Triclinic BaCaP2As2 from first principles

This crystal was built from BaSbAs (P21/m) by replacing Sb by P, then replacing 50% of the Ba by Ca in an ordered pattern.

Method
PBEsol: plane-wave DFT (our DFT code), gave the structure
HSE06: hybrid DFT (VASP), at the PBEsol geometry
MACE-MPA-0: machine-learned potential, relaxed for itself

Computing times, on virtual CPUs of a shared AMD EPYC server
Method | k-points | One run
PBEsol (our DFT code) | 6×6×4 | 1.9 min on 1 CPU
r2SCAN (our DFT code) | 6×6×4 | 92 s on 2 CPUs
HSEsol (our DFT code) | 6×6×4 | 2.6 min on 8 CPUs
HSE06 (VASP) | 6×6×4 | not given
MACE-MPA-0 | n/a | under 1 s on 1 CPU
One run is the wall time to compute the 12-atom cell from scratch, at fixed geometry with those k-points, plus any analysis of its bands, orbitals and charges, which differs between methods. HSE06 (VASP) takes its exact exchange from every second k-point along each axis.

The formation energy's elemental references include orthorhombic P. HSE06 tends to make a metal's bands too wide and its moments too large, so a GGA is often nearer to measurement. The density of states is a broadened average over interpolated bands, and can be 20% or more from the value at the Fermi level itself.

Structure
The crystal is triclinic (P-1). Its primitive cell in fractional coordinates:
a, b, c = 6.065, 6.019, 8.918 Å; α, β, γ = 109.39°, 109.7°, 76.11°
As 0.6125 0.8442 0.9061
As 0.0923 0.3654 0.8908
As 0.9077 0.6346 0.1092
As 0.3875 0.1558 0.0939
P 0.2939 0.5371 0.4685
P 0.8016 0.0585 0.475
P 0.1984 0.9415 0.525
P 0.7061 0.4629 0.5315
Ba 0.4511 0.7078 0.2317
Ba 0.5489 0.2922 0.7683
Ca 0.937 0.1866 0.2417
Ca 0.063 0.8134 0.7583

Properties
Property | Method and value
Formation energy (eV/atom) | PBEsol gives −0.720, MACE-MPA-0 gives −0.685
Volume per atom (Å³) | PBEsol gives 23.84, MACE-MPA-0 gives 25.54
Bulk modulus (GPa) | MACE-MPA-0 gives 41
Density of states within 0.4 eV of E_F (states/eV per atom) | PBEsol gives 0.22, HSE06 gives 0.10
Shear modulus (GPa) | MACE-MPA-0 gives 18
Debye temperature from elasticity (K) | MACE-MPA-0 gives 231

It has no band gap in PBEsol, and the states at the Fermi level are mainly P p and As p. It has none in HSE06 either.

Stability
At 0 K, PBEsol finds no imaginary vibration at the zone centre. Its PBEsol energy of mixing from BaPAs and CaPAs in the P21/m structure is +46 meV/atom.